Computed properties of CoNiCu2 (P2/m)

CoNiCu2 was derived from CoCu (P-3m1; itself made from Co by substitution) by making a 1 + 1 superlattice of Co and Ni (11-20) planes.

Method
Structure relaxed by PBE in the program VASP. Relaxed separately: the machine-learned potential MACE-MPA-0.

Computing times, on virtual CPUs of a shared server
Method | k-points | One run
PBE (VASP) | 14×8×4 | 3.2 min on 8 CPUs
MACE-MPA-0 | n/a | under 1 s on 1 CPU
One run is the wall time to compute the 8-atom cell from scratch, at fixed geometry with those k-points, plus any analysis of its bands, orbitals and charges, which differs between methods.

The density of states is a broadened average over interpolated bands, and can be 20% or more from the value at the Fermi level itself. The spins were started parallel, and another order may lie lower.

Structure
The crystal is monoclinic (P2/m). Its primitive cell in POSCAR format:
CoNiCu2
1.0
0 0 -2.5016
0.0085 -4.3905 0
-8.3328 0.0163 0
Ni Co Cu
2 2 4
Direct
0 0.3359 0.3802
0 0.6641 0.6198
0.5 0.8388 0.3839
0.5 0.1612 0.6161
0 0.3345 0.8714
0.5 0.8345 0.8717
0 0.6655 0.1286
0.5 0.1655 0.1283

Properties
Property | PBE | MACE-MPA-0
Formation energy (eV/atom) | 0.049 | 0.048
Spin moment per atom (μB) | 0.55 | n/a
Volume per atom (Å³) | 11.44 | 11.41
Bulk modulus (GPa) | n/a | 164
Density of states within 0.4 eV of E_F (states/eV per atom) | 0.86 | n/a

It has no band gap in PBE, and the states at the Fermi level are mainly Co d and Ni d. Local-orbital LDA in the program CP2K has no result, as it failed a test of convergence.

Stability
At 0 K, MACE-MPA-0 finds no imaginary vibration in a supercell of 64 atoms. In PBE it is unstable against its elements.